Crystal record: MgBe4S2Se3 (R3m)

MgBe4S2Se3 was built from HgZn4S2Se3 (R3m; itself made from ZnSe by substitution) by replacing Hg by Mg, then replacing Zn by Be.

How was it computed?
The geometry is from r2SCAN (500 eV cutoff) under symmetry constraints. Single-point runs followed with the hybrid HSE06. Values from PBEsol follow a separate relaxation.

Computing times, on virtual CPUs of a shared AMD EPYC server
Method | k-points | One run
r2SCAN | 9×9×9 | 2.2 min on 1 CPU
PBEsol | 9×9×9 | 85 s on 1 CPU
HSE06 | 5×5×5 | 66 s on 2 CPUs
DD-r2SCANH | 5×5×5 | 68 s on 4 CPUs
One run is the wall time to compute the 10-atom cell from scratch, at fixed geometry with those k-points, plus any analysis of its bands, orbitals and charges, which differs between methods. One run of DD-r2SCANH leaves out the run for its permittivity.

The formation energy's elemental references include the S8 molecule.

Where are the atoms?
{"space_group": "R3m (No. 160, hexagonal axes)", "abc_angstrom": [3.672, 3.672, 45.435], "angles": [90, 90, 120], "sites": [["S", "3a", 0, 0, 0.2416], ["S", "3a", 0, 0, 0.8479], ["Be", "3a", 0, 0, 0.0041], ["Be", "3a", 0, 0, 0.1955], ["Be", "3a", 0, 0, 0.8018], ["Be", "3a", 0, 0, 0.4028], ["Se", "3a", 0, 0, 0.6541], ["Se", "3a", 0, 0, 0.4517], ["Se", "3a", 0, 0, 0.053], ["Mg", "3a", 0, 0, 0.5975]]}

What is known of its stability?
At 0 K, r2SCAN finds no imaginary vibration at the zone centre, though the machine-learned potential PET-OMAD-S+D3(BJ) finds it unstable against strain.

What does the calculation predict?
Property | Method and value
Band gap (eV) | r2SCAN gives 3.13, HSE06 gives 3.53, PBEsol gives 2.50
Formation energy (eV/atom) | r2SCAN gives −1.101, PBEsol gives −0.946
Volume per atom (Å³) | r2SCAN gives 17.68, PBEsol gives 17.37
Mean static permittivity | r2SCAN gives 7.6, PBEsol gives 7.9
Bulk modulus (GPa) | PBEsol gives 76

In r2SCAN the gap is indirect; the valence edge is mainly Se p; the conduction edge is mainly Be p.